Relaxed structures: VPt4SSe9

In VPt4SSe9, one Se atom in 27 (site 8 of 9) was replaced by As, Sb or Te. All runs used one cell of 45 atoms, in which the atoms and the lattice relaxed.

VPt4SSe9 (P3m1), spin-polarized, relaxed in r2SCAN+D3(BJ):
{"group": "P3m1", "cell": {"a": 3.688, "c": 26.331}, "sites": [["Pt", "1c", "2/3", "1/3", 0.1992], ["Pt", "1c", "2/3", "1/3", 0.4009], ["Pt", "1c", "2/3", "1/3", 0.6016], ["Pt", "1c", "2/3", "1/3", 0.9989], ["S", "1a", 0, 0, 0.8473], ["Se", "1a", 0, 0, 0.0486], ["Se", "1a", 0, 0, 0.2492], ["Se", "1a", 0, 0, 0.451], ["Se", "1a", 0, 0, 0.6516], ["Se", "1b", "1/3", "2/3", 0.1492], ["Se", "1b", "1/3", "2/3", 0.3509], ["Se", "1b", "1/3", "2/3", 0.5516], ["Se", "1b", "1/3", "2/3", 0.7478], ["Se", "1b", "1/3", "2/3", 0.9486], ["V", "1c", "2/3", "1/3", 0.8035]]}

VPt4SSe9 (P3m1), spin-polarized, relaxed in rVV10:
{"group": "P3m1", "cell": {"a": 3.769, "c": 26.319}, "sites": [["Pt", "1b", "1/3", "2/3", 0.1995], ["Pt", "1b", "1/3", "2/3", 0.4003], ["Pt", "1b", "1/3", "2/3", 0.6004], ["Pt", "1b", "1/3", "2/3", 0.9995], ["S", "1a", 0, 0, 0.8478], ["Se", "1a", 0, 0, 0.0503], ["Se", "1a", 0, 0, 0.2506], ["Se", "1a", 0, 0, 0.4515], ["Se", "1a", 0, 0, 0.6517], ["Se", "1c", "2/3", "1/3", 0.1484], ["Se", "1c", "2/3", "1/3", 0.3492], ["Se", "1c", "2/3", "1/3", 0.5494], ["Se", "1c", "2/3", "1/3", 0.7484], ["Se", "1c", "2/3", "1/3", 0.9481], ["V", "1b", "1/3", "2/3", 0.8048]]}

As substituting for Se (site 8 of 9) in VPt4SSe9 (P3m1), 1 in 27, spin-polarized, relaxed in r2SCAN+D3(BJ):
{"group": "P31m", "cell": {"a": 6.399, "c": 26.056}, "sites": [["As", "1a", 0, 0, 0.9489], ["Pt", "3c", 0, 0.3332, 0.3989], ["Pt", "3c", 0, 0.3333, 0.6015], ["Pt", "3c", 0, 0.3334, 0.996], ["Pt", "3c", 0, 0.3334, 0.8049], ["S", "1a", 0, 0, 0.1578], ["S", "2b", "1/3", "2/3", 0.1463], ["Se", "1a", 0, 0, 0.3487], ["Se", "1a", 0, 0, 0.5511], ["Se", "1a", 0, 0, 0.7543], ["Se", "2b", "1/3", "2/3", 0.3482], ["Se", "2b", "1/3", "2/3", 0.5511], ["Se", "2b", "1/3", "2/3", 0.7544], ["Se", "2b", "1/3", "2/3", 0.9468], ["Se", "3c", 0, 0.6668, 0.4492], ["Se", "3c", 0, 0.6669, 0.6519], ["Se", "3c", 0, 0.6698, 0.8553], ["Se", "3c", 0, 0.6715, 0.2496], ["Se", "3c", 0, 0.6779, 0.0475], ["V", "3c", 0, 0.3554, 0.1939]]}

As substituting for Se (site 8 of 9) in VPt4SSe9 (P3m1), 1 in 27, spin-polarized, relaxed in rVV10:
{"group": "P31m", "cell": {"a": 6.537, "c": 26.168}, "sites": [["As", "1a", 0, 0, 0.9487], ["Pt", "3c", 0, 0.3328, 0.9972], ["Pt", "3c", 0, 0.3332, 0.4002], ["Pt", "3c", 0, 0.3332, 0.601], ["Pt", "3c", 0, 0.3333, 0.8023], ["S", "1a", 0, 0, 0.1562], ["S", "2b", "1/3", "2/3", 0.1483], ["Se", "1a", 0, 0, 0.3489], ["Se", "1a", 0, 0, 0.5497], ["Se", "1a", 0, 0, 0.7508], ["Se", "2b", "1/3", "2/3", 0.3486], ["Se", "2b", "1/3", "2/3", 0.5496], ["Se", "2b", "1/3", "2/3", 0.7511], ["Se", "2b", "1/3", "2/3", 0.947], ["Se", "3c", 0, 0.6664, 0.2505], ["Se", "3c", 0, 0.6667, 0.4513], ["Se", "3c", 0, 0.6669, 0.6523], ["Se", "3c", 0, 0.6695, 0.8538], ["Se", "3c", 0, 0.6774, 0.0495], ["V", "3c", 0, 0.3509, 0.194]]}

Sb substituting for Se (site 8 of 9) in VPt4SSe9 (P3m1), 1 in 27, spin-polarized, relaxed in r2SCAN+D3(BJ):
{"group": "P31m", "cell": {"a": 6.42, "c": 25.993}, "sites": [["Pt", "3c", 0, 0.3323, 0.8022], ["Pt", "3c", 0, 0.3332, 0.4001], ["Pt", "3c", 0, 0.3332, 0.6006], ["Pt", "3c", 0, 0.3391, 0.9982], ["S", "1a", 0, 0, 0.1588], ["S", "2b", "1/3", "2/3", 0.1475], ["Sb", "1a", 0, 0, 0.9433], ["Se", "1a", 0, 0, 0.35], ["Se", "1a", 0, 0, 0.5503], ["Se", "1a", 0, 0, 0.751], ["Se", "2b", "1/3", "2/3", 0.3494], ["Se", "2b", "1/3", "2/3", 0.5503], ["Se", "2b", "1/3", "2/3", 0.7521], ["Se", "2b", "1/3", "2/3", 0.9485], ["Se", "3c", 0, 0.6668, 0.4502], ["Se", "3c", 0, 0.667, 0.6509], ["Se", "3c", 0, 0.6694, 0.8526], ["Se", "3c", 0, 0.6721, 0.2506], ["Se", "3c", 0, 0.6826, 0.0497], ["V", "3c", 0, 0.3556, 0.195]]}

Sb substituting for Se (site 8 of 9) in VPt4SSe9 (P3m1), 1 in 27, spin-polarized, relaxed in rVV10:
{"group": "P31m", "cell": {"a": 6.555, "c": 26.221}, "sites": [["Pt", "3c", 0, 0.3322, 0.8002], ["Pt", "3c", 0, 0.3331, 0.4005], ["Pt", "3c", 0, 0.3332, 0.6], ["Pt", "3c", 0, 0.3383, 0.9999], ["S", "1a", 0, 0, 0.1577], ["S", "2b", "1/3", "2/3", 0.1496], ["Sb", "1a", 0, 0, 0.9436], ["Se", "1a", 0, 0, 0.3496], ["Se", "1a", 0, 0, 0.549], ["Se", "1a", 0, 0, 0.7483], ["Se", "2b", "1/3", "2/3", 0.3492], ["Se", "2b", "1/3", "2/3", 0.5491], ["Se", "2b", "1/3", "2/3", 0.7494], ["Se", "2b", "1/3", "2/3", 0.9493], ["Se", "3c", 0, 0.6667, 0.4514], ["Se", "3c", 0, 0.6669, 0.2513], ["Se", "3c", 0, 0.667, 0.6511], ["Se", "3c", 0, 0.6686, 0.8514], ["Se", "3c", 0, 0.6818, 0.052], ["V", "3c", 0, 0.3525, 0.1951]]}

Te substituting for Se (site 8 of 9) in VPt4SSe9 (P3m1), 1 in 27, spin-polarized, relaxed in r2SCAN+D3(BJ):
{"group": "P31m", "cell": {"a": 6.404, "c": 26.521}, "sites": [["Pt", "3c", 0, 0.3328, 0.7979], ["Pt", "3c", 0, 0.3332, 0.3991], ["Pt", "3c", 0, 0.3333, 0.5977], ["Pt", "3c", 0, 0.3383, 0.0038], ["S", "1a", 0, 0, 0.1626], ["S", "2b", "1/3", "2/3", 0.1514], ["Se", "1a", 0, 0, 0.3499], ["Se", "1a", 0, 0, 0.5482], ["Se", "1a", 0, 0, 0.748], ["Se", "2b", "1/3", "2/3", 0.3493], ["Se", "2b", "1/3", "2/3", 0.5482], ["Se", "2b", "1/3", "2/3", 0.7485], ["Se", "2b", "1/3", "2/3", 0.9542], ["Se", "3c", 0, 0.6653, 0.8474], ["Se", "3c", 0, 0.6667, 0.6472], ["Se", "3c", 0, 0.6667, 0.4485], ["Se", "3c", 0, 0.6708, 0.2529], ["Se", "3c", 0, 0.6737, 0.0541], ["Te", "1a", 0, 0, 0.9484], ["V", "3c", 0, 0.3542, 0.198]]}

Te substituting for Se (site 8 of 9) in VPt4SSe9 (P3m1), 1 in 27, spin-polarized, relaxed in rVV10:
{"group": "P31m", "cell": {"a": 6.547, "c": 26.444}, "sites": [["Pt", "3c", 0, 0.3326, 0.7975], ["Pt", "3c", 0, 0.3332, 0.4001], ["Pt", "3c", 0, 0.3333, 0.5984], ["Pt", "3c", 0, 0.3382, 0.003], ["S", "1a", 0, 0, 0.1583], ["S", "2b", "1/3", "2/3", 0.1526], ["Se", "1a", 0, 0, 0.3495], ["Se", "1a", 0, 0, 0.5477], ["Se", "1a", 0, 0, 0.7464], ["Se", "2b", "1/3", "2/3", 0.3492], ["Se", "2b", "1/3", "2/3", 0.5478], ["Se", "2b", "1/3", "2/3", 0.747], ["Se", "2b", "1/3", "2/3", 0.9522], ["Se", "3c", 0, 0.6651, 0.8482], ["Se", "3c", 0, 0.6659, 0.2529], ["Se", "3c", 0, 0.6666, 0.4507], ["Se", "3c", 0, 0.6667, 0.6491], ["Se", "3c", 0, 0.6726, 0.0545], ["Te", "1a", 0, 0, 0.9463], ["V", "3c", 0, 0.3461, 0.1969]]}
